Relaxed structures: Hf2Cu

In strained Hf2Cu, one Cu atom in 9 was replaced by Co, Ni or Pt. All runs used one cell of 27 atoms, in which the atoms and the lattice normal to the strained plane relaxed.

Hf2Cu (I4/mmm), under -0.8% of biaxial strain in the (001) plane, relaxed in PBEsol:
{"group": "I4/mmm", "cell": {"a": 3.109, "c": 11.123}, "sites": [["Cu", "2a", 0, 0, 0], ["Hf", "4e", 0, 0, 0.3442]]}

Hf2Cu (I4/mmm), under -0.8% of biaxial strain in the (001) plane, relaxed in r2SCAN:
{"group": "I4/mmm", "cell": {"a": 3.109, "c": 11.329}, "sites": [["Cu", "2a", 0, 0, 0], ["Hf", "4e", 0, 0, 0.344]]}

Co substituting for Cu in Hf2Cu (I4/mmm), under -0.8% of biaxial strain in the (001) plane, 1 in 9, relaxed in PBEsol:
{"group": "I4/mmm", "cell": {"a": 9.327, "c": 11.045}, "sites": [["Co", "2a", 0, 0, 0], ["Cu", "8h", 0.1616, 0.1616, 0.5], ["Cu", "8i", 0, 0.3382, 0], ["Hf", "4e", 0, 0, 0.3388], ["Hf", "16m", 0.1661, 0.1661, 0.1512], ["Hf", "16n", 0, 0.3319, 0.3425]]}

Ni substituting for Cu in Hf2Cu (I4/mmm), under -0.8% of biaxial strain in the (001) plane, 1 in 9, relaxed in PBEsol:
{"group": "I4/mmm", "cell": {"a": 9.327, "c": 11.077}, "sites": [["Cu", "8h", 0.1661, 0.1661, 0.5], ["Cu", "8i", 0, 0.3337, 0], ["Hf", "4e", 0, 0, 0.3437], ["Hf", "16m", 0.1659, 0.1659, 0.1544], ["Hf", "16n", 0, 0.333, 0.3438], ["Ni", "2a", 0, 0, 0]]}

Pt substituting for Cu in Hf2Cu (I4/mmm), under -0.8% of biaxial strain in the (001) plane, 1 in 9, relaxed in PBEsol (doubtful):
{"group": "I4/mmm", "cell": {"a": 9.327, "c": 11.176}, "sites": [["Cu", "8h", 0.1668, 0.1668, 0.5], ["Cu", "8i", 0, 0.3311, 0], ["Hf", "4e", 0, 0, 0.345], ["Hf", "16m", 0.1675, 0.1675, 0.157], ["Hf", "16n", 0, 0.3336, 0.3444], ["Pt", "2a", 0, 0, 0]]}

Pt substituting for Cu in Hf2Cu (I4/mmm), under -0.8% of biaxial strain in the (001) plane, 1 in 9, relaxed in r2SCAN:
{"group": "I4/mmm", "cell": {"a": 9.327, "c": 11.371}, "sites": [["Cu", "8h", 0.1664, 0.1664, 0.5], ["Cu", "8i", 0, 0.3323, 0], ["Hf", "4e", 0, 0, 0.3447], ["Hf", "16m", 0.1675, 0.1675, 0.1569], ["Hf", "16n", 0, 0.3334, 0.344], ["Pt", "2a", 0, 0, 0]]}
